Relaxed structures: CoPdGe

Films of CoPdGe with (100) faces were cut to different thicknesses. Each has the bulk's composition, and bare surfaces. Indices refer to the conventional cell of the ordered crystal (P4/nmm). The in-plane lattice was held at the bulk's, and all atoms relaxed.

The (100) surface of CoPdGe (P4/nmm), 3.6 Å film, spin-polarized, relaxed in PBEsol (GPAW):
6
Lattice="3.5708 0 0 0 6.2524 0 0 0 14.7857" pbc="T T F"
Ge 1.785 1.629 6.269
Co 0 6.176 6.663
Pd 1.785 4.078 6.834
Pd 0 2.175 7.952
Co 1.785 0.077 8.123
Ge 0 4.623 8.517

The (100) surface of CoPdGe (P4/nmm), 5.4 Å film, spin-polarized, relaxed in PBEsol (GPAW):
9
Lattice="3.5708 0 0 0 6.2524 0 0 0 16.5713" pbc="T T F"
Ge 1.785 1.544 6.414
Co 0 0.027 6.602
Pd 1.785 3.989 6.709
Co 1.785 0.036 8.286
Pd 0 2.174 8.286
Ge 0 4.657 8.286
Pd 1.785 3.989 9.862
Co 0 0.027 9.97
Ge 1.785 1.544 10.158

The (100) surface of CoPdGe (P4/nmm), 7.1 Å film, spin-polarized, relaxed in PBEsol (GPAW):
12
Lattice="3.5708 0 0 0 6.2524 0 0 0 18.357" pbc="T T F"
Ge 1.785 1.542 6.373
Co 0 0 6.579
Pd 1.785 3.987 6.777
Co 1.785 0.032 8.222
Pd 0 2.202 8.213
Ge 0 4.697 8.348
Ge 1.785 1.556 10.009
Pd 1.785 4.051 10.144
Co 0 6.221 10.135
Pd 0 2.266 11.58
Co 1.785 0 11.778
Ge 0 4.71 11.984

The (100) surface of CoPdGe (P4/nmm), 8.9 Å film, spin-polarized, relaxed in PBEsol (GPAW):
15
Lattice="3.5708 0 0 0 6.2524 0 0 0 20.1427" pbc="T T F"
Ge 1.785 1.579 6.382
Co 0 0.023 6.571
Pd 1.785 4.001 6.771
Co 1.785 0.044 8.184
Pd 0 2.199 8.264
Ge 0 4.701 8.332
Ge 1.785 1.474 10.071
Pd 1.785 3.94 10.071
Co 0 6.235 10.071
Ge 0 4.701 11.81
Pd 0 2.199 11.878
Co 1.785 0.044 11.959
Pd 1.785 4.001 13.372
Co 0 0.023 13.572
Ge 1.785 1.579 13.761
